Relaxed structures: GaAlPSb

One point defect at a time was put into GaAlPSb: P-on-Ga antisite; Sb-on-Ga antisite; Cu interstitial. The perfect cell has 32 atoms. Its lattice was held, and the atoms relaxed.

A neutral P-on-Ga antisite in GaAlPSb (Pmm2), 32-atom cell, relaxed in PBEsol (VASP):
{"group": "Fmm2", "cell": {"a": 16.366, "b": 16.387, "c": 11.614}, "sites": [["Al", "16e", 0.125, 0.1228, 0.2615], ["Al", "16e", 0.1269, 0.124, 0.7697], ["Ga", "4a", 0, 0, 0.4908], ["Ga", "8b", 0.25, 0.25, 0.4859], ["Ga", "8c", 0, 0.249, 0.4856], ["Ga", "8d", 0.2401, 0, 0.4867], ["P", "4a", 0, 0, 0.9736], ["P", "8d", 0.1193, 0, 0.374], ["P", "8d", 0.137, 0, 0.8818], ["P", "16e", 0.1244, 0.2479, 0.3731], ["Sb", "8c", 0, 0.1208, 0.117], ["Sb", "8c", 0, 0.1254, 0.6305], ["Sb", "16e", 0.2486, 0.1249, 0.6238]]}

A neutral Sb-on-Ga antisite in GaAlPSb (Pmm2), 32-atom cell, relaxed in PBEsol (VASP):
{"group": "Fmm2", "cell": {"a": 16.366, "b": 16.387, "c": 11.614}, "sites": [["Al", "16e", 0.1261, 0.1236, 0.2653], ["Al", "16e", 0.1293, 0.1261, 0.7666], ["Ga", "4a", 0, 0, 0.4911], ["Ga", "8b", 0.25, 0.25, 0.4839], ["Ga", "8c", 0, 0.2467, 0.4888], ["Ga", "8d", 0.237, 0, 0.4903], ["P", "8d", 0.1184, 0, 0.3756], ["P", "8d", 0.1514, 0, 0.8666], ["P", "16e", 0.1241, 0.2483, 0.375], ["Sb", "4a", 0, 0, 0.9628], ["Sb", "8c", 0, 0.1232, 0.6324], ["Sb", "8c", 0, 0.128, 0.1268], ["Sb", "16e", 0.2495, 0.1265, 0.1223]]}

A neutral Cu interstitial in GaAlPSb (Pmm2), 32-atom cell, relaxed in PBEsol (VASP):
{"group": "Fmm2", "cell": {"a": 16.366, "b": 16.387, "c": 11.614}, "sites": [["Al", "8c", 0, 0.1241, 0.8866], ["Al", "8c", 0, 0.1318, 0.3946], ["Al", "16e", 0.2497, 0.1241, 0.8892], ["Cu", "4a", 0, 0, 0.2812], ["Ga", "8d", 0.1243, 0, 0.1074], ["Ga", "8d", 0.125, 0, 0.6076], ["Ga", "16e", 0.126, 0.2491, 0.1106], ["P", "4a", 0, 0, 0.4949], ["P", "4a", 0, 0, 0.9972], ["P", "8b", 0.25, 0.25, 0.4976], ["P", "8c", 0, 0.2457, 0.0028], ["P", "8d", 0.2495, 0, 0.4992], ["Sb", "16e", 0.124, 0.1244, 0.2498], ["Sb", "16e", 0.1255, 0.1249, 0.7468]]}
